Relaxed structures: Nb2VN3

In Nb2VN3, every V atom was replaced by Cr, Mo or Ta. Each began in the structure of Nb2VN3, and the atoms and the lattice relaxed within its symmetry.

Nb2VN3 (I4/mmm), spin-polarized, unstable to distortion according to a learned potential, relaxed in PBEsol (VASP):
{"group": "I4/mmm", "cell": {"a": 3.046, "c": 12.841}, "sites": [["N", "2b", 0, 0, 0.5], ["N", "4e", 0, 0, 0.1621], ["Nb", "4e", 0, 0, 0.337], ["V", "2a", 0, 0, 0]]}

Nb2CrN3 (I4/mmm), spin-polarized, relaxed in PBEsol (VASP):
{"group": "I4/mmm", "cell": {"a": 3.045, "c": 12.864}, "sites": [["Cr", "2a", 0, 0, 0], ["N", "2b", 0, 0, 0.5], ["N", "4e", 0, 0, 0.1575], ["Nb", "4e", 0, 0, 0.3322]]}

Nb2TaN3 (I4/mmm), unstable to distortion according to a learned potential, relaxed in PBEsol (VASP):
{"group": "I4/mmm", "cell": {"a": 3.098, "c": 13.141}, "sites": [["N", "2b", 0, 0, 0.5], ["N", "4e", 0, 0, 0.1632], ["Nb", "4e", 0, 0, 0.3286], ["Ta", "2a", 0, 0, 0]]}

Nb2TaN3 (I4/mmm), held on the lattice of Nb2VN3, relaxed in PBEsol (VASP):
{"group": "I4/mmm", "cell": {"a": 3.046, "c": 12.841}, "sites": [["N", "2b", 0, 0, 0.5], ["N", "4e", 0, 0, 0.1641], ["Nb", "4e", 0, 0, 0.3299], ["Ta", "2a", 0, 0, 0]]}
